Crystal record: In2Al5GaAs8 (Imm2)

In2Al5GaAs8 was derived from InGa3As4 (Amm2; itself made from GaAs by substitution) by replacing 83.3% of the Ga by Al in an ordered pattern.

How was it computed?
r2SCAN: meta-GGA DFT (VASP), gave the structure
PBEsol: plane-wave DFT (GPAW), relaxed for itself
PET-OMat-S: machine-learned potential, relaxed for itself

Computing times, on virtual CPUs of a shared Intel Xeon server
Method | k-points | One run
r2SCAN (VASP) | 4×4×4 | not given
PBEsol (GPAW) | 4×4×4 | 4.8 min on 2 CPUs
SCAN (VASP) | 4×4×4 | not given
PET-OMat-S | n/a | under 1 s on 1 CPU
One run is the wall time to compute the 16-atom cell from scratch, at fixed geometry with those k-points, plus any analysis of its bands, orbitals and charges, which differs between methods.

What does the calculation predict?
Property | Method and value
Band gap (eV) | r2SCAN gives 1.14, PBEsol gives 0.70
Formation energy (eV/atom) | r2SCAN gives −0.532, PBEsol gives −0.345, PET-OMat-S gives −0.383
Volume per atom (Å³) | r2SCAN gives 24.16, PBEsol gives 24.15, PET-OMat-S gives 24.99
Bulk modulus (GPa) | PET-OMat-S gives 61
Harmonic-mean electron mass (m_e) | r2SCAN gives 0.136, PBEsol gives 0.093
Harmonic-mean hole mass (m_e) | r2SCAN gives 0.21, PBEsol gives 0.16

In r2SCAN the gap is direct in this ordered cell; the valence edge is mainly As p; the conduction edge is mainly Ga s and As s. The tight-binding model GFN1-xTB has no result, as it failed a test of convergence.

What is known of its stability?
At 0 K, PET-OMat-S finds no imaginary vibration at the zone centre.

Where are the atoms?
Orthorhombic, Imm2 (No. 44), with a = 8.173 Å, b = 8.183 Å, c = 11.560 Å
Al 8e (0.250, 0.250, 0.2501), 2a (0, 0, 0.4998)
Ga 2b (1/2, 0, 0.4997)
As 4c (0.249, 0, 0.6252), 4d (0, 0.239, 0.3697), 4d (0, 0.260, 0.8694), 4c (0.250, 0, 0.1363)
In 2a (0, 0, 0.9996), 2b (0, 1/2, 0.4993)